Tetragonal CsKNb2O6 from first principles

This crystal was built from RbKNb2O6 (P4/mmm; itself made from KNbO3 by substitution) by replacing Rb by Cs.

Method
The geometry is from r2SCAN (our DFT code, 500 eV cutoff) under symmetry constraints. Single-point runs followed with the hybrid r2SCAN0 (VASP). Values from PBEsol (VASP) and the machine-learned potential MACE-MPA-0 follow a separate relaxation.

Computing times, on virtual CPUs of a shared Intel Xeon (Granite Rapids) server
Method | k-points | One run
r2SCAN (our DFT code) | 4×4×6 | 44 s on 1 CPU
r2SCAN (VASP) | 4×4×6 | not given
PBEsol (VASP) | 4×4×6 | not given
TPSS (Quantum ESPRESSO) | 4×4×6 | not given
r2SCAN0 (VASP) | 3×3×3 | not given
MACE-MPA-0 | n/a | under 1 s on 1 CPU
One run is the wall time to compute the 10-atom cell from scratch, at fixed geometry with those k-points, plus any analysis of its bands, orbitals and charges, which differs between methods.

A machine-learned potential finds that this structure, once disturbed, distorts and gains at least 14 meV per atom.

Structure
The crystal is tetragonal, P4/mmm (No. 123), with a = 5.744 Å, c = 4.054 Å. Its sites are O 4k (0.244, 0.244, 1/2), 2f (0, 1/2, 0); K 1a (0, 0, 0); Cs 1c (1/2, 1/2, 0); Nb 2e (0, 1/2, 1/2). Nb has 6 O at 2.03 Å.

Stability
At 0 K, PBEsol finds it unstable, with imaginary vibration at the zone centre (down to 277i cm⁻¹).

Properties
Property | Method and value
Band gap (eV) | r2SCAN gives 1.80, r2SCAN0 gives 3.54, PBEsol gives 1.38
Formation energy (eV/atom) | r2SCAN gives −2.615, PBEsol gives −2.516, MACE-MPA-0 gives −2.458
Volume per atom (Å³) | r2SCAN gives 13.38, PBEsol gives 13.22, MACE-MPA-0 gives 13.97
Bulk modulus (GPa) | PBEsol gives 185, MACE-MPA-0 gives 158
Harmonic-mean electron mass (m_e) | r2SCAN gives 0.422, PBEsol gives 0.377
Mean electronic permittivity | PBEsol gives 7.12
Shear modulus (GPa) | PBEsol gives 118, MACE-MPA-0 gives 101

In r2SCAN the valence edge is mainly O p; the conduction edge is mainly Nb d.